Relaxed structures: BeHgZnTe3

In BeHgZnTe3, every Te atom was replaced by S or Se. Each began in the structure of BeHgZnTe3, and the atoms and the lattice relaxed within its symmetry.

BeHgZnTe3 (Imm2), relaxed in r2SCAN (our DFT code):
{"group": "Imm2", "cell": {"a": 4.283, "b": 4.291, "c": 18.668}, "sites": [["Be", "2b", 0, 0.5, 0.5042], ["Hg", "2b", 0, 0.5, 0.8374], ["Te", "2a", 0, 0, 0.2401], ["Te", "2a", 0, 0, 0.575], ["Te", "2a", 0, 0, 0.9347], ["Zn", "2b", 0, 0.5, 0.1585]]}

BeHgZnTe3 (Imm2), relaxed in PBEsol (our DFT code):
{"group": "Imm2", "cell": {"a": 4.25, "b": 4.256, "c": 18.465}, "sites": [["Be", "2a", 0, 0, 0.5041], ["Hg", "2a", 0, 0, 0.8376], ["Te", "2b", 0, 0.5, 0.2403], ["Te", "2b", 0, 0.5, 0.5746], ["Te", "2b", 0, 0.5, 0.935], ["Zn", "2a", 0, 0, 0.1584]]}

BeHgZnTe3 (Imm2), relaxed in PBEsol+D3 (GPAW):
{"group": "Imm2", "cell": {"a": 4.214, "b": 4.22, "c": 18.289}, "sites": [["Be", "2a", 0, 0, 0.5041], ["Hg", "2a", 0, 0, 0.8375], ["Te", "2b", 0, 0.5, 0.2402], ["Te", "2b", 0, 0.5, 0.5748], ["Te", "2b", 0, 0.5, 0.9349], ["Zn", "2a", 0, 0, 0.1585]]}

BeHgZnTe3 (Imm2), relaxed in MS0 (VASP):
{"group": "Imm2", "cell": {"a": 4.263, "b": 4.276, "c": 18.482}, "sites": [["Be", "2b", 0, 0.5, 0.5035], ["Hg", "2b", 0, 0.5, 0.8375], ["Te", "2a", 0, 0, 0.2415], ["Te", "2a", 0, 0, 0.575], ["Te", "2a", 0, 0, 0.9331], ["Zn", "2b", 0, 0.5, 0.1593]]}

BeHgZnSe3 (Imm2), relaxed in PBEsol (our DFT code):
{"group": "Imm2", "cell": {"a": 3.922, "b": 3.931, "c": 17.353}, "sites": [["Be", "2a", 0, 0, 0.5052], ["Hg", "2a", 0, 0, 0.8385], ["Se", "2b", 0, 0.5, 0.2379], ["Se", "2b", 0, 0.5, 0.5729], ["Se", "2b", 0, 0.5, 0.9391], ["Zn", "2a", 0, 0, 0.1565]]}

BeHgZnSe3 (Imm2), relaxed in PBEsol+D3 (GPAW):
{"group": "Imm2", "cell": {"a": 3.893, "b": 3.9, "c": 17.207}, "sites": [["Be", "2b", 0, 0.5, 0.5053], ["Hg", "2b", 0, 0.5, 0.8384], ["Se", "2a", 0, 0, 0.2376], ["Se", "2a", 0, 0, 0.573], ["Se", "2a", 0, 0, 0.9392], ["Zn", "2b", 0, 0.5, 0.1564]]}

BeHgZnSe3 (Imm2), relaxed in MS0 (VASP):
{"group": "Imm2", "cell": {"a": 3.936, "b": 3.944, "c": 17.491}, "sites": [["Be", "2a", 0, 0, 0.5048], ["Hg", "2a", 0, 0, 0.8385], ["Se", "2b", 0, 0.5, 0.2387], ["Se", "2b", 0, 0.5, 0.573], ["Se", "2b", 0, 0.5, 0.9382], ["Zn", "2a", 0, 0, 0.1568]]}
